Relaxed structures: LiTaCoAl

Films of LiTaCoAl with (110) faces were cut to different thicknesses. Each has the bulk's composition, and bare surfaces. The in-plane lattice was held at the bulk's, and all atoms relaxed.

The (110) surface of LiTaCoAl (F-43m), 4.2 Å film, relaxed in r2SCAN:
8
Lattice="5.9013 0 0 0 4.1728 0 0 0 15.0804" pbc="T T F"
Li 2.933 2.086 5.2
Al 1.468 0 6.422
Co 5.849 2.086 6.546
Ta 4.503 0 6.877
Ta 1.552 2.086 8.204
Co 2.898 0 8.534
Al 4.419 2.086 8.658
Li 5.884 0 9.88

The (110) surface of LiTaCoAl (F-43m), 4.2 Å film, relaxed in PBEsol:
8
Lattice="5.8843 0 0 0 4.1609 0 0 0 15.0804" pbc="T T F"
Li 3.007 2.08 5.262
Al 1.44 0 6.417
Co 5.782 2.08 6.529
Ta 4.482 0 6.905
Ta 1.54 2.08 8.176
Co 2.84 0 8.551
Al 4.382 2.08 8.663
Li 0.065 0 9.818

The (110) surface of LiTaCoAl (F-43m), 8.3 Å film, relaxed in r2SCAN:
16
Lattice="5.9013 0 0 0 4.1728 0 0 0 19.2413" pbc="T T F"
Li 2.641 2.086 5.145
Al 1.412 0 6.464
Ta 4.35 0 6.642
Co 5.859 2.086 6.659
Ta 1.649 2.086 8.428
Li 0.081 0 8.629
Co 3.096 0 8.639
Al 4.518 2.086 8.61
Al 1.568 0 10.631
Co 0.145 2.086 10.602
Li 3.032 2.086 10.612
Ta 4.6 0 10.813
Co 2.908 0 12.582
Ta 1.399 2.086 12.599
Al 4.363 2.086 12.777
Li 5.591 0 14.096

The (110) surface of LiTaCoAl (F-43m), 8.3 Å film, relaxed in PBEsol:
16
Lattice="5.8843 0 0 0 4.1609 0 0 0 19.2413" pbc="T T F"
Li 2.651 2.08 5.189
Al 1.4 0 6.466
Ta 4.339 0 6.651
Co 5.837 2.08 6.676
Ta 1.645 2.08 8.425
Li 0.077 0 8.632
Al 4.501 2.08 8.619
Co 3.087 0 8.65
Al 1.559 0 10.623
Co 0.145 2.08 10.591
Li 3.02 2.08 10.609
Ta 4.587 0 10.817
Co 2.895 0 12.565
Ta 1.397 2.08 12.59
Al 4.342 2.08 12.776
Li 5.593 0 14.053

The (110) surface of LiTaCoAl (F-43m), 12.5 Å film, relaxed in r2SCAN:
24
Lattice="5.9013 0 0 0 4.1728 0 0 0 23.4021" pbc="T T F"
Li 2.579 2.086 5.128
Al 1.407 0 6.472
Ta 4.349 0 6.607
Co 5.851 2.086 6.652
Ta 1.595 2.086 8.464
Li 0.065 0 8.604
Co 3.045 0 8.601
Al 4.486 2.086 8.593
Li 2.994 2.086 10.635
Al 1.53 0 10.655
Ta 4.488 0 10.677
Co 0.068 2.086 10.652
Ta 1.537 2.086 12.725
Al 4.48 2.086 12.748
Li 0.043 0 12.767
Co 3.019 0 12.75
Al 1.535 0 14.809
Co 0.095 2.086 14.801
Li 3.016 2.086 14.798
Ta 4.546 0 14.938
Co 2.901 0 16.75
Ta 1.399 2.086 16.795
Al 4.357 2.086 16.931
Li 5.529 0 18.274

The (110) surface of LiTaCoAl (F-43m), 12.5 Å film, relaxed in PBEsol:
24
Lattice="5.8843 0 0 0 4.1609 0 0 0 23.4021" pbc="T T F"
Li 2.606 2.08 5.179
Al 1.397 0 6.475
Ta 4.335 0 6.623
Co 5.828 2.08 6.669
Ta 1.591 2.08 8.465
Li 0.066 0 8.613
Co 3.031 0 8.617
Al 4.468 2.08 8.605
Li 2.981 2.08 10.636
Al 1.522 0 10.658
Ta 4.473 0 10.681
Co 0.067 2.08 10.654
Co 3.009 0 12.748
Ta 1.531 2.08 12.721
Al 4.464 2.08 12.744
Li 0.038 0 12.766
Al 1.526 0 14.797
Co 0.089 2.08 14.785
Li 3.008 2.08 14.789
Ta 4.533 0 14.937
Co 2.886 0 16.734
Ta 1.393 2.08 16.779
Al 4.339 2.08 16.927
Li 5.548 0 18.223

The (110) surface of LiTaCoAl (F-43m), 16.6 Å film, relaxed in r2SCAN:
32
Lattice="5.9013 0 0 0 4.1728 0 0 0 27.563" pbc="T T F"
Li 2.553 2.086 5.121
Al 1.386 0 6.472
Ta 4.338 0 6.596
Co 5.839 2.086 6.648
Ta 1.58 2.086 8.457
Li 0.048 0 8.598
Co 3.033 0 8.589
Al 4.471 2.086 8.588
Al 1.514 0 10.644
Li 2.971 2.086 10.631
Ta 4.474 0 10.668
Co 0.052 2.086 10.651
Li 0.055 0 12.743
Co 2.998 0 12.742
Ta 1.523 2.086 12.738
Al 4.474 2.086 12.732
Al 1.523 0 14.831
Ta 4.473 0 14.825
Co 0.047 2.086 14.821
Li 3.006 2.086 14.82
Li 0.02 0 16.932
Co 3.003 0 16.912
Ta 1.523 2.086 16.895
Al 4.465 2.086 16.919
Al 1.52 0 18.975
Co 0.082 2.086 18.974
Li 2.999 2.086 18.965
Ta 4.53 0 19.106
Co 2.888 0 20.915
Ta 1.387 2.086 20.966
Al 4.337 2.086 21.091
Li 5.504 0 22.442

The (110) surface of LiTaCoAl (F-43m), 16.6 Å film, relaxed in PBEsol:
32
Lattice="5.8843 0 0 0 4.1609 0 0 0 27.563" pbc="T T F"
Li 2.586 2.08 5.178
Al 1.381 0 6.477
Ta 4.323 0 6.62
Co 5.816 2.08 6.669
Ta 1.576 2.08 8.465
Li 0.05 0 8.612
Co 3.018 0 8.614
Al 4.454 2.08 8.606
Li 2.957 2.08 10.639
Al 1.507 0 10.653
Ta 4.459 0 10.679
Co 0.051 2.08 10.66
Li 0.053 0 12.747
Co 2.987 0 12.747
Ta 1.516 2.08 12.74
Al 4.458 2.08 12.735
Al 1.516 0 14.828
Ta 4.458 0 14.823
Co 0.045 2.08 14.816
Li 2.995 2.08 14.816
Li 0.015 0 16.924
Co 2.994 0 16.903
Ta 1.516 2.08 16.884
Al 4.449 2.08 16.91
Co 0.076 2.08 18.949
Al 1.512 0 18.957
Li 2.993 2.08 18.951
Ta 4.518 0 19.098
Co 2.874 0 20.894
Ta 1.38 2.08 20.943
Al 4.324 2.08 21.086
Li 5.528 0 22.385
